Relaxed structures: GeSiC2

In GeSiC2, one C atom in 18 (next to 3 Si) was replaced by N, F or As. All runs used one cell of 36 atoms, in which the atoms and the lattice relaxed.

GeSiC2 (P3m1), relaxed in PBE+D3(BJ) (GPAW):
{"group": "P3m1", "cell": {"a": 3.177, "c": 6.653}, "sites": [["C", "1a", 0, 0, 0.4999], ["C", "1b", "1/3", "2/3", 0.0002], ["Ge", "1a", 0, 0, 0.0001], ["Si", "1c", "2/3", "1/3", 0.4999]]}

N substituting for C (next to 3 Si) in GeSiC2 (P3m1), 1 in 18, relaxed in PBE+D3(BJ) (GPAW) (doubtful):
{"group": "R3m", "cell": {"a": 9.509, "c": 19.625}, "sites": [["C", "3a", 0, 0, 0.4983], ["C", "3a", 0, 0, 0.836], ["C", "9b", 0.2216, 0.1108, 0.0013], ["C", "9b", 0.2217, 0.1109, 0.326], ["C", "9b", 0.2221, 0.4442, 0.3376], ["C", "18c", 0.0018, 0.335, 0.8334], ["Ge", "3a", 0, 0, 0.3357], ["Ge", "3a", 0, 0, 0.6732], ["Ge", "3a", 0, 0, 0.9914], ["Ge", "18c", 0.0002, 0.3334, 0.9999], ["N", "3a", 0, 0, 0.1666], ["Si", "9b", 0.1108, 0.2215, 0.1677], ["Si", "9b", 0.111, 0.2219, 0.4998], ["Si", "9b", 0.1111, 0.2221, 0.8338]]}

As substituting for C (next to 3 Si) in GeSiC2 (P3m1), 1 in 18, relaxed in PBE+D3(BJ) (GPAW) (doubtful):
{"group": "R3m", "cell": {"a": 9.61, "c": 20.013}, "sites": [["As", "3a", 0, 0, 0.2033], ["C", "3a", 0, 0, 0.5], ["C", "3a", 0, 0, 0.8318], ["C", "9b", 0.2213, 0.4426, 0.0111], ["C", "9b", 0.222, 0.444, 0.3297], ["C", "9b", 0.2222, 0.4444, 0.6675], ["C", "18c", 0.0067, 0.3351, 0.498], ["Ge", "3a", 0, 0, 0.0034], ["Ge", "3a", 0, 0, 0.3376], ["Ge", "3a", 0, 0, 0.6604], ["Ge", "18c", 0.0002, 0.3334, 0.9999], ["Si", "9b", 0.0854, 0.5427, 0.8215], ["Si", "9b", 0.1101, 0.2202, 0.8306], ["Si", "9b", 0.1111, 0.2222, 0.4983]]}
